Computed properties of BaGeCO (P3m1)

BaGeCO was modelled from PbGeCO (P3m1; itself made from GaN by substitution) by replacing Pb by Ba.

The geometry is from PBE+D3(BJ) (Quantum ESPRESSO, 60 Ry cutoff) under symmetry constraints. Single-point runs followed with the hybrid HSE06 (VASP). Values from the machine-learned potential MACE-MPA-0+D3(BJ) follow a separate relaxation.

Computing times, on virtual CPUs of a shared server
Method | k-points | One run
PBE+D3(BJ) (Quantum ESPRESSO) | 10×10×5 | 2.5 min on 1 CPU
LAK (VASP) | 10×10×5 | not given
HSE06 (VASP) | 6×6×3 | not given
MACE-MPA-0+D3(BJ) | n/a | under 1 s on 1 CPU
One run is the wall time to compute the 4-atom cell from scratch, at fixed geometry with those k-points, plus any analysis of its bands, orbitals and charges, which differs between methods.

A machine-learned potential finds that this structure, once disturbed, distorts and gains at least 173 meV per atom. The formation energy's elemental references include diamond-cubic C.

Band gap (eV): PBE+D3(BJ) gives 0.46, HSE06 gives 1.37
Formation energy (eV/atom): PBE+D3(BJ) gives −0.573, MACE-MPA-0+D3(BJ) gives −0.616
Volume per atom (Å³): PBE+D3(BJ) gives 17.69, MACE-MPA-0+D3(BJ) gives 17.83
Harmonic-mean electron mass (m_e): PBE+D3(BJ) gives 0.139

In PBE+D3(BJ) the gap is indirect; the valence edge is mainly C p.

At 0 K, MACE-MPA-0+D3(BJ) finds it unstable against strain.

data_BaGeCO
_symmetry_space_group_name_H-M 'P3m1'
_symmetry_Int_Tables_number 156
_cell_length_a 3.527
_cell_length_b 3.527
_cell_length_c 6.567
_cell_angle_alpha 90
_cell_angle_beta 90
_cell_angle_gamma 120
loop_
_atom_site_label
_atom_site_fract_x
_atom_site_fract_y
_atom_site_fract_z
C1 0.3333 0.6667 0.9414
O1 0 0 0.3032
Ge1 0 0 0.0071
Ba1 0.3333 0.6667 0.4983